Relaxed structures: ScInN2

One point defect at a time was put into ScInN2: In vacancy (site 2 of 3); Sc-on-In antisite (site 2 of 3); In vacancy (site 3 of 3). The perfect cell has 24 atoms. Its lattice was held, and the atoms relaxed.

A neutral In vacancy (site 2 of 3) in ScInN2 (Amm2), 24-atom cell, spin-polarized, relaxed in PBE (Quantum ESPRESSO):
23
Lattice="-4.6098 4.611 0 4.6098 4.611 0 0 -2.3055 -6.9222" pbc="T T T"
N -2.305 2.313 -6.858
N 2.305 2.297 -6.829
N 2.305 4.616 -4.81
N -2.305 4.604 -4.662
In -0.046 0.001 -4.58
In -2.305 2.258 -4.56
N 0 2.306 -4.598
In 0.046 4.612 -4.58
N 0 6.917 -4.598
In 2.305 2.359 -4.54
N 2.305 2.224 -2.253
Sc 0.009 2.307 -2.299
N -2.305 2.392 -2.277
In -2.305 4.612 -2.278
Sc -0.009 6.918 -2.299
N 0.086 0.001 -2.244
N -0.086 4.612 -2.244
N 0.007 2.304 -0.104
Sc 0.04 4.609 -0.053
Sc 4.57 4.609 -0.053
N -0.007 6.915 -0.104
Sc 2.305 6.872 -0.085
Sc 2.305 2.338 -0.03

A neutral Sc-on-In antisite (site 2 of 3) in ScInN2 (Amm2), 24-atom cell, relaxed in PBE (Quantum ESPRESSO):
24
Lattice="-4.6098 4.611 0 4.6098 4.611 0 0 -2.3055 -6.9222" pbc="T T T"
N -2.305 2.307 -6.909
In -0.01 0 -4.626
In -2.305 2.295 -4.6
N 0.006 2.305 -4.613
In 2.305 2.315 -4.622
N -2.305 4.615 -4.603
In 0.01 4.611 -4.626
N 2.305 4.605 -4.64
N -0.006 6.916 -4.613
Sc 0.001 2.305 -2.294
In -2.305 4.614 -2.281
Sc 2.305 4.61 -2.288
Sc -0.001 6.916 -2.294
N -0.059 0.001 -2.245
N -2.305 2.247 -2.245
N 2.305 2.366 -2.233
N 0.059 4.612 -2.245
N 0.002 2.305 -0.084
N 2.305 4.607 -0.055
N -0.002 6.916 -0.084
Sc -0.003 0 -0.022
Sc -2.305 2.303 -0.021
Sc 2.305 2.311 -0.033
Sc 0.003 4.611 -0.022

A neutral In vacancy (site 3 of 3) in ScInN2 (Amm2), 24-atom cell, spin-polarized, relaxed in PBE (Quantum ESPRESSO):
23
Lattice="-4.6098 4.611 0 4.6098 4.611 0 0 -2.3055 -6.9222" pbc="T T T"
N -2.305 2.307 -6.904
Sc 0 2.343 -6.88
N 2.305 2.307 -6.904
Sc -2.261 4.613 -6.912
Sc 2.261 4.613 -6.912
In 0 -0.002 -4.636
N 0 2.175 -4.592
In -2.306 2.304 -4.613
In 2.306 2.304 -4.613
N -2.429 4.61 -4.645
N 2.429 4.61 -4.645
N 0 7.042 -4.616
N -2.307 2.305 -2.272
N 2.307 2.305 -2.272
Sc 0 2.355 -2.287
In -2.26 4.611 -2.339
In 2.26 4.611 -2.339
Sc 0 6.869 -2.335
N 0 -0.006 -2.194
N 0 4.611 -2.138
N 0 6.916 -0.154
N 0 2.308 -0.128
Sc 0 9.193 -0.024
